Computed properties of Ti3VMoC5 (Cm)

Ti3VMoC5 was modelled from Ti3V2C5 (C2/m; itself made from TiC by substitution) by replacing 50% of the V by Mo in an ordered pattern.

The geometry is from r2SCAN (our DFT code, 500 eV cutoff) under symmetry constraints. Values from the hybrid HSE06 (our DFT code) and PBEsol (our DFT code) follow a separate relaxation.

Computing times, on virtual CPUs of a shared AMD EPYC server
Method | k-points | One run
r2SCAN (our DFT code) | 8×8×8 | 1.9 min on 1 CPU
PBEsol (our DFT code) | 8×8×8 | 80 s on 1 CPU
rMS-RPBEl (VASP) | 8×8×8 | not given
r2SCAN+SOC (our DFT code) | 8×8×8 | 2.6 min on 2 CPUs
HSE06 (our DFT code) | 8×8×8 | 71 s on 6 CPUs
HSEsol (our DFT code) | 8×8×8 | 82 s on 6 CPUs
One run is the wall time to compute the 10-atom cell from scratch, at fixed geometry with those k-points, plus any analysis of its bands, orbitals and charges, which differs between methods.

The formation energy's elemental references include diamond-cubic C. HSE06 tends to make a metal's bands too wide and its moments too large, so a GGA is often nearer to measurement. The density of states is a broadened average over interpolated bands, and can be 20% or more from the value at the Fermi level itself.

The crystal is monoclinic, Cm (No. 8), with a = 9.583 Å, b = 4.297 Å, c = 6.768 Å, β = 134.9°. Its sites are C 2a (0.902, 0, 0.704), 2a (0.298, 0, 0.893), 2a (0.699, 0, 0.097), 2a (0.103, 0, 0.303), 2a (0.497, 0, 0.504); Ti 2a (0.801, 0, 0.903), 2a (0.198, 0, 0.096), 2a (0.001, 0, 0.502); Mo 2a (0.601, 0, 0.303); V 2a (0.400, 0, 0.696).

Property | Method and value
Formation energy (eV/atom) | r2SCAN gives −0.776, HSE06 gives −0.745, PBEsol gives −0.703
Volume per atom (Å³) | r2SCAN gives 9.87, HSE06 gives 9.68, PBEsol gives 9.66
Bulk modulus (GPa) | r2SCAN gives 294, PBEsol gives 301
Density of states within 0.4 eV of E_F (states/eV per atom) | r2SCAN gives 0.34, HSE06 gives 0.25, PBEsol gives 0.36

It has no band gap in r2SCAN, and the states at the Fermi level are mainly Ti d, C p and V d. It has none in HSE06 or HSEsol either.

At 0 K, PBEsol finds no imaginary vibration at the zone centre.